Computed properties of ZnPSeS2 (C2/m)

The starting structure is a calculated one, made by putting other elements into a structure from the Materials Project or the Crystallography Open Database and relaxing it with the learned potential PET-OMat.

VASP relaxed the cell in HSE06+D3, with PBE PAW potentials (P, S, Zn, Se), a 450 eV cutoff, Gaussian smearing of 0.02 eV, 25% exact exchange screened at 0.2 1/Å, and energies, forces and stresses corrected to twice the k-points along each axis by r2SCAN's change. A copy was also relaxed with r2SCAN+D3(BJ) (our DFT code) and the machine-learned potential PET-OMAD-S+D3(BJ).

Computing times, on virtual CPUs of a shared AMD EPYC server
Method | k-points | One run
HSE06+D3 (VASP) | 2×2×2 | not given
r2SCAN+D3(BJ) (our DFT code) | 5×5×4 | 54 s on 1 CPU
r2SCAN+D4 (VASP) | 5×5×4 | not given
LMBJ (VASP) | 5×5×4 | not given
DD-PBE0 (our DFT code) | 3×3×2 | 50 s on 1 CPU
HSE06+BSE (VASP) | 5×5×4 | not given
PET-OMAD-S+D3(BJ) | n/a | under 1 s on 1 CPU
One run is the wall time to compute the 10-atom cell from scratch, at fixed geometry with those k-points, plus any analysis of its bands, orbitals and charges, which differs between methods. One run of DD-PBE0 (our DFT code) leaves out the run for its permittivity. Semilocal runs correct the energies, forces and stresses of HSE06+D3 (VASP) for a coarse k-mesh, and a single run's time leaves them out. The time of a method with +BSE in its name includes its semilocal bands and screening, but not the run whose gap it borrows.

The formation energy's elemental references include orthorhombic P and the S8 molecule. HSE06+D3 (VASP): In tests on layered crystals, this functional mostly had a layer's own lattice within 1%, but put the layers 2 to 3% too far apart. The HSE06+D3 k-mesh is coarse, which can put its gap about 0.1 eV off.

The crystal is monoclinic (C2/m). Its primitive cell in extended XYZ format, in Å:
10
Lattice="3.0546 -5.1935 -0.0018 3.0546 5.1935 -0.0018 -2.0042 0 6.728" pbc="T T T"
P 1.003 0 5.633
P 3.102 0 1.092
S 4.06 -1.705 1.583
S 0.045 1.705 5.141
S 0.045 -1.705 5.141
S 4.06 1.705 1.583
Zn 3.055 -3.441 -0.002
Zn 3.055 3.441 -0.002
Se 1.005 0 1.701
Se 3.1 0 5.023

Band gap (eV): HSE06+D3 gives 2.88, r2SCAN+D3(BJ) gives 2.20
Formation energy (eV/atom): r2SCAN+D3(BJ) gives −0.521, PET-OMAD-S+D3(BJ) gives −0.439
Volume per atom (Å³): HSE06+D3 gives 21.34, r2SCAN+D3(BJ) gives 20.88, PET-OMAD-S+D3(BJ) gives 19.13
Bulk modulus (GPa): PET-OMAD-S+D3(BJ) gives 43

In HSE06+D3 the gap is indirect. rVV10 in our DFT code disagrees on the band gap, giving 1.35 eV. Excitons were added by the Bethe-Salpeter equation (HSE06+BSE, in VASP), on r2SCAN bands moved rigidly to the gap of HSE06+D3. The equation's k-mesh and limited bands can put its refractive index 5% off, or 10% near the absorption edge. HSE06's gap is often 1 to 3 eV too narrow in a wide-gap crystal, and about 1 eV in a thin film, which puts the excitons too low by as much, and an index up to 15% too high. In HSE06+BSE, the mean refractive index at 589 nm is 2.83.

At 0 K, HSE06+D3 finds no imaginary vibration at the zone centre.